Crystal record: ZnGa2SnAs4 (I-42m)

This crystal was derived from ZnIn2SnAs4 (I-42m) by replacing In by Ga.

Structure relaxed by r2SCAN in our DFT code. Relaxed separately: the hybrid HSE06 (our DFT code) and PBEsol (our DFT code).

Computing times, on virtual CPUs of a shared AMD EPYC server
Method | k-points | One run
r2SCAN (our DFT code) | 6×6×6 | 66 s on 1 CPU
PBEsol (our DFT code) | 6×6×6 | 42 s on 1 CPU
SCAN (GPAW) | 6×6×6 | not given
r2SCAN50 (VASP) | 3×3×3 | not given
HSE06 (our DFT code) | 3×3×3 | 54 s on 1 CPU
HSE06 (VASP) | 3×3×3 | not given
One run is the wall time to compute the 8-atom cell from scratch, at fixed geometry with those k-points, plus any analysis of its bands, orbitals and charges, which differs between methods. Semilocal runs correct the energies, forces and stresses of HSE06 (our DFT code) and HSE06 (VASP) for a coarse k-mesh, and a single run's time leaves them out.

The HSE06 k-mesh is coarse, which can put its gap about 0.1 eV off.

The crystal is tetragonal (I-42m). Its primitive cell in JSON:
{"lattice_angstrom": [[-2.8805, 2.8805, 5.7847], [2.8805, -2.8805, 5.7847], [2.8805, 2.8805, -5.7847]], "species": ["Zn", "As", "As", "As", "As", "Ga", "Ga", "Sn"], "fractional": [[0.0, 0.0, 0.0], [0.8917, 0.3672, 0.0], [0.6328, 0.6328, 0.5246], [0.3672, 0.8917, 0.0], [0.1083, 0.1083, 0.4754], [0.25, 0.75, 0.5], [0.75, 0.25, 0.5], [0.5, 0.5, 0.0]]}

Property | r2SCAN | HSE06 | PBEsol
Band gap (eV) | 0.58 | 0.92 | 0.10
Formation energy (eV/atom) | −0.357 | −0.363 | −0.229
Volume per atom (Å³) | 24.00 | 24.20 | 23.82
Bulk modulus (GPa) | n/a | n/a | 65
Harmonic-mean electron mass (m_e) | 0.037 | 0.050 | n/a
Harmonic-mean hole mass (m_e) | 0.09 | 0.12 | n/a

In r2SCAN the gap is direct; the valence edge is mainly As p; the conduction edge is mainly As s and Ga s. r2SCAN50 typically makes a semiconductor's gap 2.2 eV too wide. The hybrid r2SCAN50 in the program VASP disagrees on the band gap, giving 3.08 eV.

At 0 K, r2SCAN finds no imaginary vibration at the zone centre.